Tetragonal HfTi3Ga4Sb4 from first principles

HfTi3Ga4Sb4 was modelled from TiGaSb (P4/nmm) by replacing 25% of the Ti by Hf in an ordered pattern.

We optimised the atoms and lattice with plane-wave r2SCAN in our DFT code, keeping the symmetry. For comparison we relaxed it with PBEsol (our DFT code) and the machine-learned potential PET-OMat-S.

Computing times, on virtual CPUs of a shared AMD EPYC server
Method | k-points | One run
r2SCAN (our DFT code) | 6×6×6 | 1.7 min on 1 CPU
PBEsol (our DFT code) | 6×6×6 | 59 s on 1 CPU
OFR2 (VASP) | 6×6×6 | not given
r2SCAN+SOC (our DFT code) | 6×6×6 | 2.3 min on 2 CPUs
PET-OMat-S | n/a | under 1 s on 1 CPU
One run is the wall time to compute the 12-atom cell from scratch, at fixed geometry with those k-points, plus any analysis of its bands, orbitals and charges, which differs between methods.

The density of states is a broadened average over interpolated bands, and can be 20% or more from the value at the Fermi level itself.

data_HfTi3Ga4Sb4
_symmetry_space_group_name_H-M 'I4mm'
_symmetry_Int_Tables_number 107
_cell_length_a 5.356
_cell_length_b 5.356
_cell_length_c 16.55
_cell_angle_alpha 90
_cell_angle_beta 90
_cell_angle_gamma 90
loop_
_atom_site_label
_atom_site_fract_x
_atom_site_fract_y
_atom_site_fract_z
Hf1 0 0 0.8794
Ti1 0 0 0.3787
Ti2 0 0.5 0.1171
Ga1 0.248 0.248 0.2475
Sb1 0 0 0.0733
Sb2 0 0 0.5695
Sb3 0 0.5 0.4375

At 0 K, r2SCAN finds no imaginary vibration at the zone centre. Its r2SCAN energy of mixing from TiGaSb and HfGaSb in the P4/nmm structure is +8 meV/atom.

Formation energy (eV/atom): r2SCAN gives −0.344, PBEsol gives −0.373, PET-OMat-S gives −0.311
Volume per atom (Å³): r2SCAN gives 19.78, PBEsol gives 19.19, PET-OMat-S gives 20.02
Bulk modulus (GPa): PBEsol gives 100, PET-OMat-S gives 81
Density of states within 0.4 eV of E_F (states/eV per atom): r2SCAN gives 0.73, PBEsol gives 0.77
Shear modulus (GPa): PBEsol gives 51, PET-OMat-S gives 38

It has no band gap in r2SCAN, and the states at the Fermi level are mainly Ti d and Ga p.